Relaxed structures: La2Au3GaAl4

In La2Au3GaAl4, one La atom in 6 was replaced by Y, Ba or Lu. All runs used one cell of 30 atoms, in which the atoms and the lattice relaxed.

La2Au3GaAl4 (C222), relaxed in r2SCAN:
{"group": "C222", "cell": {"a": 6.246, "b": 6.268, "c": 10.554}, "sites": [["Al", "2c", 0, 0.5, 0.5], ["Al", "2d", 0, 0, 0.5], ["Al", "4k", 0.25, 0.25, 0.8664], ["Au", "2a", 0, 0, 0], ["Au", "4k", 0.25, 0.25, 0.6277], ["Ga", "2b", 0, 0.5, 0], ["La", "4k", 0.25, 0.25, 0.247]]}

La2Au3GaAl4 (C222), relaxed in PBEsol:
{"group": "C222", "cell": {"a": 6.205, "b": 6.223, "c": 10.474}, "sites": [["Al", "2c", 0, 0.5, 0.5], ["Al", "2d", 0, 0, 0.5], ["Al", "4k", 0.25, 0.25, 0.8658], ["Au", "2a", 0, 0, 0], ["Au", "4k", 0.25, 0.25, 0.6277], ["Ga", "2b", 0, 0.5, 0], ["La", "4k", 0.25, 0.25, 0.2473]]}

Y substituting for La in La2Au3GaAl4 (C222), 1 in 6, relaxed in r2SCAN:
30
Lattice="-4.4079 4.4036 0 -8.7869 -4.3747 0 0 0 10.5732" pbc="T T T"
Au -8.772 -4.342 0.025
Ga -10.969 -2.155 0.008
Ga -6.615 -2.2 0.008
Au -8.811 -0.014 0.025
Au -4.398 0.01 0.003
Ga -6.602 2.211 0.012
Al -10.996 0.024 1.441
Al -6.616 -0.01 1.419
Al -2.181 0.03 1.419
Y -8.792 -2.178 2.606
La -8.801 2.216 2.613
La -4.403 2.207 2.613
Au -10.996 0.024 3.921
Au -6.616 -0.005 3.919
Au -2.18 0.024 3.919
Al -8.782 -4.354 5.273
Al -10.971 -2.167 5.274
Al -6.612 -2.189 5.274
Al -8.802 -0.002 5.273
Al -4.398 0.01 5.271
Al -6.602 2.211 5.271
Au -8.804 2.212 6.637
Au -4.4 2.211 6.637
Au -8.792 -2.178 6.653
La -10.996 0.024 7.954
La -6.592 0.016 7.961
La -2.204 0.003 7.961
Al -8.792 -2.178 9.15
Al -8.808 2.199 9.168
Al -4.397 2.224 9.168

Y substituting for La in La2Au3GaAl4 (C222), 1 in 6, relaxed in PBEsol:
30
Lattice="-4.3766 4.3717 0 -8.7307 -4.3492 0 0 0 10.5006" pbc="T T T"
Au -8.719 -4.32 0.023
Ga -6.57 -2.186 0.005
Ga -10.899 -2.148 0.005
Au -8.75 -0.015 0.023
Au -4.369 0.008 0.003
Ga -6.557 2.193 0.013
Al -10.923 0.019 1.433
Al -6.568 -0.011 1.415
Al -2.17 0.026 1.415
Y -8.734 -2.167 2.592
La -8.741 2.195 2.598
La -4.373 2.191 2.598
Au -10.923 0.019 3.895
Au -6.571 -0.007 3.894
Au -2.167 0.022 3.894
Al -8.725 -4.333 5.24
Al -10.904 -2.157 5.242
Al -6.564 -2.177 5.242
Al -8.744 -0.001 5.24
Al -4.369 0.008 5.235
Al -6.557 2.193 5.235
Au -8.734 -2.167 6.604
Au -8.743 2.195 6.593
Au -4.372 2.192 6.593
La -10.923 0.019 7.897
La -6.548 0.013 7.903
La -2.19 0.002 7.903
Al -8.734 -2.167 9.079
Al -8.747 2.181 9.098
Al -4.368 2.206 9.098

Ba substituting for La in La2Au3GaAl4 (C222), 1 in 6, relaxed in r2SCAN:
30
Lattice="-4.4571 4.4535 0 -8.9059 -4.4452 0 0 0 10.5748" pbc="T T T"
Al -11.136 0.007 1.361
Al -6.655 0.032 1.405
Al -2.254 -0.026 1.405
Ba -8.907 -2.22 2.612
La -8.915 2.227 2.619
La -4.451 2.232 2.619
Au -11.136 0.007 3.961
Au -6.656 0.03 3.954
Au -2.253 -0.025 3.954
Al -6.651 -2.209 5.318
Al -8.896 0.032 5.315
Al -4.454 0.003 5.31
Al -6.683 2.23 5.314
Al -2.257 2.215 5.318
Al -4.47 4.427 5.315
Au -8.907 -2.22 6.632
Au -4.438 -2.21 6.644
Au -4.471 2.216 6.644
La -11.136 0.007 7.965
La -6.688 -0.003 7.963
La -2.22 0.009 7.963
Al -4.435 -2.196 9.143
Al -4.473 2.201 9.143
Al -8.907 -2.22 9.173
Au -8.885 0.049 10.53
Au -4.481 4.41 10.53
Ga -6.639 -2.198 10.551
Au -4.454 0.003 10.566
Ga -6.683 2.23 10.569
Ga -2.269 2.204 10.551

Ba substituting for La in La2Au3GaAl4 (C222), 1 in 6, relaxed in PBEsol:
30
Lattice="-4.4234 4.4217 0 -8.8405 -4.4154 0 0 0 10.4913" pbc="T T T"
Al -11.053 0.005 1.366
Al -6.61 0.027 1.403
Al -2.232 -0.022 1.403
Ba -8.842 -2.206 2.587
La -4.422 -2.208 2.599
La -4.421 2.212 2.599
Au -11.053 0.005 3.925
Au -6.609 0.026 3.923
Au -2.233 -0.022 3.923
Al -6.61 -2.198 5.273
Al -8.833 0.023 5.27
Al -4.421 0.002 5.267
Al -6.633 2.213 5.27
Al -2.232 2.202 5.273
Al -4.433 4.403 5.27
Au -8.842 -2.206 6.587
Au -4.408 -2.198 6.586
Au -4.435 2.202 6.586
La -11.053 0.005 7.903
La -6.64 -0.005 7.898
La -2.203 0.009 7.898
Al -8.842 -2.206 9.101
Al -4.401 -2.179 9.062
Al -4.441 2.184 9.062
Au -8.822 0.05 10.449
Au -4.444 4.376 10.449
Ga -6.587 -2.187 10.469
Au -4.421 0.002 10.484
Ga -6.633 2.213 10.487
Ga -2.256 2.191 10.469

Lu substituting for La in La2Au3GaAl4 (C222), 1 in 6, relaxed in r2SCAN:
30
Lattice="-4.3999 4.3915 0 -8.7642 -4.3559 0 0 0 10.592" pbc="T T T"
Au -8.747 -4.311 0.037
Ga -6.6 -2.195 0.009
Ga -10.94 -2.137 0.009
Au -8.793 -0.022 0.037
Au -4.388 0.012 0.004
Ga -6.588 2.208 0.017
Al -6.605 -0.017 1.425
Al -2.171 0.04 1.425
Al -10.97 0.03 1.45
Lu -8.77 -2.166 2.602
La -8.781 2.212 2.618
La -4.395 2.203 2.618
Au -10.97 0.03 3.919
Au -6.61 -0.011 3.918
Au -2.166 0.035 3.918
Al -8.756 -4.326 5.279
Al -10.936 -2.15 5.281
Al -6.604 -2.182 5.281
Al -8.785 -0.006 5.279
Al -4.388 0.012 5.273
Al -6.588 2.208 5.274
Au -8.784 2.209 6.649
Au -4.392 2.206 6.649
Au -8.77 -2.166 6.678
La -10.97 0.03 7.967
La -6.575 0.018 7.975
La -2.201 0.005 7.975
Al -8.77 -2.166 9.167
Al -8.787 2.191 9.185
Al -4.388 2.225 9.185

Lu substituting for La in La2Au3GaAl4 (C222), 1 in 6, relaxed in PBEsol:
30
Lattice="-4.3692 4.3595 0 -8.7091 -4.3303 0 0 0 10.524" pbc="T T T"
Au -8.696 -4.291 0.034
Ga -6.553 -2.179 0.004
Ga -10.875 -2.131 0.004
Au -8.732 -0.02 0.034
Au -4.359 0.01 0.003
Ga -6.544 2.19 0.018
Al -10.899 0.024 1.44
Al -6.556 -0.016 1.422
Al -2.163 0.035 1.422
Lu -8.714 -2.155 2.588
La -8.722 2.191 2.605
La -4.366 2.188 2.605
Au -10.899 0.024 3.893
Au -6.566 -0.014 3.896
Au -2.153 0.033 3.896
Al -8.7 -4.307 5.25
Al -8.728 -0.004 5.25
Al -4.359 0.01 5.24
Al -6.544 2.19 5.241
Al -6.555 -2.171 5.254
Al -10.873 -2.14 5.254
Au -8.714 -2.155 6.632
Au -8.723 2.192 6.608
Au -4.365 2.187 6.608
La -10.899 0.024 7.916
La -6.533 0.014 7.92
La -2.186 0.005 7.92
Al -8.714 -2.155 9.102
Al -8.726 2.173 9.116
Al -4.362 2.206 9.116
